Relaxed structures: Pb3ZrTi2O9

A uniaxial stress strained Pb3ZrTi2O9 along [100]. Positive strain is tensile. Indices refer to the conventional cell of the ordered crystal (Pmm2). On the tetragonal axes of the simpler crystal in which Ti and Zr aren't told apart, [100] is of the type <100>. The atoms and the rest of the lattice relaxed, so that the only stress is the imposed one.

Pb3ZrTi2O9 (Pmm2), -0.75% uniaxial strain along [100], relaxed in PBEsol (VASP):
{"group": "Pmm2", "cell": {"a": 3.934, "b": 11.792, "c": 4.302}, "sites": [["O", "1a", 0, 0, 0.9119], ["O", "1b", 0, 0.5, 0.3695], ["O", "1c", 0.5, 0, 0.3528], ["O", "2g", 0, 0.1767, 0.3737], ["O", "2g", 0, 0.3371, 0.8754], ["O", "2h", 0.5, 0.3375, 0.3777], ["Pb", "1d", 0.5, 0.5, 0.0108], ["Pb", "2h", 0.5, 0.175, 0.0096], ["Ti", "2g", 0, 0.3378, 0.4655], ["Zr", "1a", 0, 0, 0.4557]]}

Pb3ZrTi2O9 (Pmm2), +0.75% uniaxial strain along [100], relaxed in PBEsol (VASP):
{"group": "Pmm2", "cell": {"a": 3.993, "b": 11.779, "c": 4.246}, "sites": [["O", "1a", 0, 0, 0.9131], ["O", "1b", 0, 0.5, 0.3684], ["O", "1c", 0.5, 0, 0.3607], ["O", "2g", 0, 0.177, 0.3725], ["O", "2g", 0, 0.3372, 0.8782], ["O", "2h", 0.5, 0.3375, 0.3804], ["Pb", "1d", 0.5, 0.5, 0.0092], ["Pb", "2h", 0.5, 0.1755, 0.0078], ["Ti", "2g", 0, 0.3378, 0.4626], ["Zr", "1a", 0, 0, 0.4497]]}

Pb3ZrTi2O9 (Pmm2), +1.5% uniaxial strain along [100], relaxed in PBEsol (VASP):
{"group": "Pmm2", "cell": {"a": 4.023, "b": 11.769, "c": 4.223}, "sites": [["O", "1a", 0, 0, 0.9134], ["O", "1b", 0, 0.5, 0.3679], ["O", "1c", 0.5, 0, 0.3645], ["O", "2g", 0, 0.1771, 0.3719], ["O", "2g", 0, 0.3373, 0.8794], ["O", "2h", 0.5, 0.3375, 0.3815], ["Pb", "1d", 0.5, 0.5, 0.0087], ["Pb", "2h", 0.5, 0.1756, 0.0072], ["Ti", "2g", 0, 0.3378, 0.4614], ["Zr", "1a", 0, 0, 0.4468]]}

Pb3ZrTi2O9 (Pmm2), +1.5% uniaxial strain along [100], other dimensions held, relaxed in PBEsol (VASP):
{"group": "Pmm2", "cell": {"a": 4.023, "b": 11.787, "c": 4.272}, "sites": [["O", "1a", 0, 0, 0.911], ["O", "1b", 0, 0.5, 0.3666], ["O", "1c", 0.5, 0, 0.3632], ["O", "2g", 0, 0.177, 0.3707], ["O", "2g", 0, 0.3372, 0.8748], ["O", "2h", 0.5, 0.3375, 0.3797], ["Pb", "1d", 0.5, 0.5, 0.0135], ["Pb", "2h", 0.5, 0.1754, 0.0118], ["Ti", "2g", 0, 0.3378, 0.463], ["Zr", "1a", 0, 0, 0.4499]]}
